La2CoGa7 (P-4m2)

The starting structure is Materials Project mp-1223437.

VASP relaxed the atoms and the lattice in PBE, with PBE PAW potentials (Co, Ga_d, La), a 520 eV cutoff, Gaussian smearing of 0.1 eV and 6×6×1 k-points along the computed cell's own vectors. The spins are collinear and spin–orbit coupling is left out, so no moment has an orbital part. An atom's moment is the part within a sphere round it, so the atoms' moments needn't add up to the cell's. In a test, such moments on V to Ni lay typically 0.2 to 0.4 μB from measured ordered moments. In a test, a search of spin orders like the one below ended with antiparallel spins for three in four known antiferromagnets, and with parallel ones for seven in eight ferromagnets.

Computing times, on virtual CPUs of a shared Intel Xeon server
Method | k-points | Work | Runs | Total CPU time
PBE (VASP) | 6×6×1 | 1 cell of 20 atoms, relaxed | 10 | 7.4 h
A total includes any relaxation, mostly from another method's geometry, and further runs for band edges, spin states, other properties or references, whose cells and meshes can differ.

A machine-learned potential finds that the relaxed structure, once disturbed, distorts and gains about 9 meV per atom or more. The PBE formation energy is against the pure elements, each relaxed by the same method, and has no fitted corrections. In a test on known compounds, such values lay typically 0.05 eV per atom from measured enthalpies, and over 0.18 in one case of ten. It doesn't show whether the crystal is stable against other compounds.

The crystal is tetragonal (P-4m2). Its 20-atom cell in POSCAR format:
La2CoGa7
1.0
4.2951 0 0
0 4.2951 0
0 0 21.4652
Co Ga La
2 14 4
Direct
0.5 0.5 0
0.5 0.5 0.5
0 0.5 0.4396
0.5 0 0.1794
0.5 0 0.0604
0 0.5 0.3206
0 0 0.25
0 0 0
0.5 0.5 0.25
0 0.5 0.9396
0.5 0 0.6794
0.5 0 0.5604
0 0.5 0.8206
0 0 0.75
0 0 0.5
0.5 0.5 0.75
0.5 0 0.3791
0 0.5 0.1209
0.5 0 0.8791
0 0.5 0.6209

Spin moments in μB, in the same order of atoms:
PBE: 0.77 −0.77 0.01 0.00 −0.01 0.00 0.00 0.00 0.00 −0.01 0.00 0.01 0.00 0.00 0.00 0.00 0.01 −0.01 −0.01 0.01

Net spin moment of the 20-atom cell: PBE gives 0.00 μB
Formation energy: PBE gives −0.475 eV/atom
Volume: PBE gives 19.80 Å³ per atom

In PBE the state given has antiparallel spins that cancel, and no gap or one of under 0.1 eV. Its spins started with sizes of 2.5 μB on Co. The cell was doubled to hold this order. The crystal was first relaxed from a start with parallel spins, and two other patterns of signs were then tried at that geometry. The lower lay 4 meV per atom of Co below the first state, so it was relaxed in its turn and is the one given. The first had parallel spins, with a net moment of 1.29 μB for this cell. So small a difference leaves the true order open. The relaxation kept the symmetry of the atoms and their starting spins. Any distortions of under 0.02 Å were then averaged out.